Relaxed structures: Ag7Al3

In Ag7Al3, every Ag atom was replaced by Li, Cd or Au. Each began in the structure of Ag7Al3, and the atoms and the lattice relaxed within its symmetry.

Li7Al3 (C2/m), relaxed in r2SCAN (VASP):
{"group": "C2/m", "cell": {"a": 12.927, "b": 4.584, "c": 5.542, "beta": 102.44}, "sites": [["Al", "2c", 0, 0, 0.5], ["Al", "4i", 0.1964, 0, 0.3369], ["Li", "2a", 0, 0, 0], ["Li", "4i", 0.0972, 0.5, 0.3932], ["Li", "4i", 0.1042, 0.5, 0.8747], ["Li", "4i", 0.2037, 0, 0.8202]]}

Li7Al3 (C2/m), relaxed in PBEsol (VASP):
{"group": "C2/m", "cell": {"a": 12.928, "b": 4.564, "c": 5.526, "beta": 102.66}, "sites": [["Al", "2c", 0, 0, 0.5], ["Al", "4i", 0.1975, 0, 0.3359], ["Li", "2a", 0, 0, 0], ["Li", "4i", 0.0974, 0.5, 0.3902], ["Li", "4i", 0.1032, 0.5, 0.8726], ["Li", "4i", 0.2034, 0, 0.822]]}

Cd7Al3 (C2/m), relaxed in PBEsol (VASP):
{"group": "C2/m", "cell": {"a": 15.925, "b": 4.265, "c": 5.99, "beta": 100.67}, "sites": [["Al", "2c", 0, 0, 0.5], ["Al", "4i", 0.2037, 0, 0.0929], ["Cd", "2a", 0, 0, 0], ["Cd", "4i", 0.1, 0.5, 0.7993], ["Cd", "4i", 0.1015, 0.5, 0.299], ["Cd", "4i", 0.2005, 0, 0.6006]]}

Au7Al3 (C2/m), relaxed in PBEsol (VASP):
{"group": "C2/m", "cell": {"a": 13.967, "b": 4.213, "c": 5.643, "beta": 96.65}, "sites": [["Al", "2c", 0, 0, 0.5], ["Al", "4i", 0.1901, 0, 0.1325], ["Au", "2a", 0, 0, 0], ["Au", "4i", 0.0789, 0.5, 0.3449], ["Au", "4i", 0.1283, 0.5, 0.8736], ["Au", "4i", 0.1968, 0, 0.5985]]}

Li7Al3 (C2/m), held on the lattice of Ag7Al3, relaxed in r2SCAN (VASP):
{"group": "C2/m", "cell": {"a": 14.548, "b": 4.083, "c": 5.695, "beta": 102.44}, "sites": [["Al", "2c", 0, 0, 0.5], ["Al", "4i", 0.2063, 0, 0.0911], ["Li", "2a", 0, 0, 0], ["Li", "4i", 0.1018, 0.5, 0.7935], ["Li", "4i", 0.1058, 0.5, 0.2989], ["Li", "4i", 0.1987, 0, 0.5989]]}

Li7Al3 (C2/m), held on the lattice of Ag7Al3, relaxed in PBEsol (VASP):
{"group": "C2/m", "cell": {"a": 14.436, "b": 4.054, "c": 5.647, "beta": 102.76}, "sites": [["Al", "2c", 0, 0, 0.5], ["Al", "4i", 0.205, 0, 0.0925], ["Li", "2a", 0, 0, 0], ["Li", "4i", 0.1013, 0.5, 0.7954], ["Li", "4i", 0.1047, 0.5, 0.2996], ["Li", "4i", 0.199, 0, 0.5989]]}
